Relaxed structures: Ga2AlAs3

Hydrostatic pressure was applied to Ga2AlAs3. The atoms and the lattice relaxed at each pressure.

Ga2AlAs3 (I-4m2), relaxed in r2SCAN (VASP):
{"group": "I-4m2", "cell": {"a": 4.014, "c": 16.975}, "sites": [["Al", "2b", 0, 0, 0.5], ["As", "2c", 0, 0.5, 0.25], ["As", "4f", 0, 0.5, 0.5831], ["Ga", "4e", 0, 0, 0.1668]]}

Ga2AlAs3 (I-4m2), relaxed in BEEF-vdW (VASP):
{"group": "I-4m2", "cell": {"a": 4.082, "c": 17.262}, "sites": [["Al", "2b", 0, 0, 0.5], ["As", "2c", 0, 0.5, 0.25], ["As", "4f", 0, 0.5, 0.5824], ["Ga", "4e", 0, 0, 0.1664]]}

Ga2AlAs3 (I-4m2), at 0.5 GPa, relaxed in r2SCAN (VASP):
{"group": "I-4m2", "cell": {"a": 4.005, "c": 16.937}, "sites": [["Al", "2b", 0, 0, 0.5], ["As", "2c", 0, 0.5, 0.25], ["As", "4f", 0, 0.5, 0.5831], ["Ga", "4e", 0, 0, 0.1668]]}

Ga2AlAs3 (I-4m2), at 0.5 GPa, relaxed in PBEsol (VASP):
{"group": "I-4m2", "cell": {"a": 4.005, "c": 16.921}, "sites": [["Al", "2b", 0, 0, 0.5], ["As", "2c", 0, 0.5, 0.25], ["As", "4f", 0, 0.5, 0.5834], ["Ga", "4e", 0, 0, 0.1669]]}

Ga2AlAs3 (I-4m2), at 0.5 GPa, relaxed in BEEF-vdW (VASP):
{"group": "I-4m2", "cell": {"a": 4.072, "c": 17.215}, "sites": [["Al", "2b", 0, 0, 0.5], ["As", "2c", 0, 0.5, 0.25], ["As", "4f", 0, 0.5, 0.5824], ["Ga", "4e", 0, 0, 0.1664]]}

Ga2AlAs3 (I-4m2), at 1 GPa, relaxed in r2SCAN (VASP):
{"group": "I-4m2", "cell": {"a": 3.997, "c": 16.901}, "sites": [["Al", "2b", 0, 0, 0.5], ["As", "2c", 0, 0.5, 0.25], ["As", "4f", 0, 0.5, 0.5831], ["Ga", "4e", 0, 0, 0.1668]]}

Ga2AlAs3 (I-4m2), at 1 GPa, relaxed in PBEsol (VASP):
{"group": "I-4m2", "cell": {"a": 3.996, "c": 16.882}, "sites": [["Al", "2b", 0, 0, 0.5], ["As", "2c", 0, 0.5, 0.25], ["As", "4f", 0, 0.5, 0.5835], ["Ga", "4e", 0, 0, 0.1669]]}

Ga2AlAs3 (I-4m2), at 1 GPa, relaxed in BEEF-vdW (VASP):
{"group": "I-4m2", "cell": {"a": 4.061, "c": 17.17}, "sites": [["Al", "2b", 0, 0, 0.5], ["As", "2c", 0, 0.5, 0.25], ["As", "4f", 0, 0.5, 0.5824], ["Ga", "4e", 0, 0, 0.1664]]}

Ga2AlAs3 (I-4m2), at 1.5 GPa, relaxed in r2SCAN (VASP):
{"group": "I-4m2", "cell": {"a": 3.989, "c": 16.865}, "sites": [["Al", "2b", 0, 0, 0.5], ["As", "2c", 0, 0.5, 0.25], ["As", "4f", 0, 0.5, 0.5831], ["Ga", "4e", 0, 0, 0.1668]]}

Ga2AlAs3 (I-4m2), at 1.5 GPa, relaxed in PBEsol (VASP):
{"group": "I-4m2", "cell": {"a": 3.987, "c": 16.845}, "sites": [["Al", "2b", 0, 0, 0.5], ["As", "2c", 0, 0.5, 0.25], ["As", "4f", 0, 0.5, 0.5835], ["Ga", "4e", 0, 0, 0.1669]]}

Ga2AlAs3 (I-4m2), at 1.5 GPa, relaxed in BEEF-vdW (VASP):
{"group": "I-4m2", "cell": {"a": 4.051, "c": 17.126}, "sites": [["Al", "2b", 0, 0, 0.5], ["As", "2c", 0, 0.5, 0.25], ["As", "4f", 0, 0.5, 0.5825], ["Ga", "4e", 0, 0, 0.1665]]}
